Monoclinic La2Pt8Cu2AlGa3 from first principles

La2Pt8Cu2AlGa3 was modelled from LaPt4CuAl2 (R-3m) by replacing 75% of the Al by Ga in an ordered pattern.

How was it computed?
Structure relaxed by r2SCAN in the program VASP. Relaxed separately: PBEsol (Quantum ESPRESSO) and the machine-learned potential PET-OMat-S.

Computing times, on virtual CPUs of a shared Intel Xeon server
Method | k-points | One run
r2SCAN (VASP) | 7×4×4 | not given
PBEsol (Quantum ESPRESSO) | 7×4×4 | 11 min on 16 CPUs
PET-OMat-S | n/a | under 1 s on 1 CPU
One run is the wall time to compute the 16-atom cell from scratch, at fixed geometry with those k-points, plus any analysis of its bands, orbitals and charges, which differs between methods.

The density of states is a broadened average over interpolated bands, and can be 20% or more from the value at the Fermi level itself.

Where are the atoms?
The crystal is monoclinic (Pm). Its primitive cell in extended XYZ format, in Å:
16
Lattice="-2.1286 -3.6869 0 -6.3551 3.6691 -0.0162 2.1017 -1.2134 -8.92" pbc="T T T"
Ga -4.244 2.45 -2.621
Ga -2.122 -1.233 -2.603
Ga -0.02 0.012 -6.338
Al -4.249 -0.005 -6.245
Cu -6.362 1.215 -4.476
Cu -2.134 1.232 -4.483
La -4.249 2.453 -8.932
La -4.248 -0.006 -0.008
Pt -4.246 2.451 -5.365
Pt -2.132 -1.227 -5.337
Pt -0.01 0.006 -3.608
Pt -4.247 -0.006 -3.6
Pt -0.002 -2.457 -6.993
Pt -2.15 1.242 -7.013
Pt -6.36 1.214 -1.942
Pt -2.122 1.225 -1.941

What does the calculation predict?
Property | Method and value
Formation energy (eV/atom) | r2SCAN gives −0.838, PBEsol gives −0.739, PET-OMat-S gives −0.761
Volume per atom (Å³) | r2SCAN gives 17.43, PBEsol gives 17.02, PET-OMat-S gives 17.78
Bulk modulus (GPa) | PET-OMat-S gives 129
Density of states within 0.4 eV of E_F (states/eV per atom) | r2SCAN gives 0.40, PBEsol gives 0.42

It has no band gap in r2SCAN.

What is known of its stability?
At 0 K, PET-OMat-S finds no imaginary vibration in a supercell of 32 atoms.